Relaxed structures: Hf5Zr2N7

The amount of O in Hf5Zr2N7 was varied, by putting it in place of one N atom (site 3 of 4) in cells of 28 and 14 atoms. In each cell the atoms and the lattice relaxed.

Hf5Zr2N7 (Immm), relaxed in LDA (VASP):
{"group": "Immm", "cell": {"a": 3.167, "b": 4.483, "c": 22.218}, "sites": [["Hf", "2a", 0, 0, 0], ["Hf", "4i", 0, 0, 0.2863], ["Hf", "4i", 0, 0, 0.4283], ["N", "2d", 0, 0.5, 0], ["N", "4j", 0, 0.5, 0.1428], ["N", "4j", 0, 0.5, 0.2835], ["N", "4j", 0, 0.5, 0.4307], ["Zr", "4i", 0, 0, 0.1427]]}

Hf5Zr2N7 (Immm), relaxed in LAK (VASP):
{"group": "Immm", "cell": {"a": 3.224, "b": 4.567, "c": 22.687}, "sites": [["Hf", "2a", 0, 0, 0], ["Hf", "4i", 0, 0, 0.2868], ["Hf", "4i", 0, 0, 0.4276], ["N", "2d", 0, 0.5, 0], ["N", "4j", 0, 0.5, 0.1429], ["N", "4j", 0, 0.5, 0.2822], ["N", "4j", 0, 0.5, 0.432], ["Zr", "4i", 0, 0, 0.1424]]}

O substituting for N (site 3 of 4) in Hf5Zr2N7 (Immm), 7.14% O, relaxed in LDA (VASP):
28
Lattice="3.1675 4.4838 0 3.1672 -4.4836 0 1.5837 2.2419 -11.1133" pbc="T T T"
Hf 1.624 2.242 -11.069
Hf 4.711 2.242 -11.069
N 3.167 2.242 -9.56
N 6.335 2.242 -9.581
Hf 3.169 -0.014 -9.528
Hf 6.333 0.015 -9.528
N 4.751 0 -7.935
Zr 1.585 2.241 -7.946
Zr 4.749 2.243 -7.946
N 4.751 4.484 -7.943
Hf 3.164 0.004 -6.359
Hf 3.171 4.48 -6.359
N 3.167 2.242 -6.302
N 6.335 2.242 -6.307
N 1.584 0 -4.82
N 4.751 0 -4.812
Hf 4.749 -2.232 -4.746
Hf 4.753 2.232 -4.746
N 3.167 -2.242 -3.166
Zr 3.125 0 -3.212
N 3.167 2.242 -3.167
Zr 3.209 4.484 -3.212
Hf 1.583 2.152 -1.592
Hf 4.752 2.332 -1.592
N 1.584 0 -1.544
O 4.751 0 -1.527
N 3.167 -2.242 -0.01
N 3.167 2.242 -0.009

O substituting for N (site 3 of 4) in Hf5Zr2N7 (Immm), 7.14% O, relaxed in LAK (VASP):
28
Lattice="3.2278 4.5725 0 3.2285 -4.573 0 1.6139 2.2863 -11.3448" pbc="T T T"
Hf 1.662 2.285 -11.283
Hf 4.794 2.288 -11.283
N 3.228 2.286 -9.778
N 6.456 2.286 -9.815
Hf 3.232 -0.021 -9.715
Hf 6.452 0.021 -9.715
Zr 4.838 -2.287 -8.12
N 4.842 0 -8.091
Zr 4.846 2.286 -8.12
N 4.842 4.572 -8.104
Hf 3.221 0.009 -6.503
Hf 3.235 4.564 -6.503
N 3.228 2.286 -6.408
N 6.456 2.286 -6.41
N 1.614 0 -4.974
N 4.842 0 -4.928
Hf 4.838 -2.281 -4.838
Hf 4.846 2.28 -4.838
Zr 3.139 -0.001 -3.283
Zr 3.317 4.573 -3.283
N 3.228 -2.287 -3.229
N 3.228 2.286 -3.231
Hf 1.613 2.164 -1.635
Hf 4.843 2.408 -1.635
N 1.614 0 -1.529
O 4.842 0 -1.543
N 3.228 -2.287 -0.019
N 3.228 2.286 -0.016

O substituting for N (site 3 of 4) in Hf5Zr2N7 (Immm), 14.3% O, relaxed in LDA (VASP):
14
Lattice="-3.1631 0 0 0 4.478 0 1.5815 -2.239 -11.1212" pbc="T T T"
Hf -1.582 2.239 -11.045
N 0 2.239 -9.575
Hf 0 0 -9.542
Zr -1.582 2.239 -7.96
N -1.582 0 -7.943
Hf 0 0 -6.359
N 0 2.239 -6.309
N -1.582 0 -4.825
Hf -1.582 2.239 -4.74
Zr 0 0 -3.237
N 0 2.239 -3.172
Hf -1.582 2.239 -1.599
O -1.582 0 -1.53
N 0 2.239 -0.012

O substituting for N (site 3 of 4) in Hf5Zr2N7 (Immm), 14.3% O, relaxed in LAK (VASP):
14
Lattice="-3.2236 0 0 0 4.5678 0 1.6118 -2.2839 -11.3699" pbc="T T T"
Hf -1.612 2.284 -11.249
N 0 2.284 -9.806
Hf 0 0 -9.746
Zr -1.612 2.284 -8.159
N -1.612 0 -8.103
Hf 0 0 -6.508
N 0 2.284 -6.43
N -1.612 0 -4.986
Hf -1.612 2.284 -4.82
Zr 0 0 -3.328
N 0 2.284 -3.239
Hf -1.612 2.284 -1.67
O -1.612 0 -1.512
N 0 2.284 -0.032
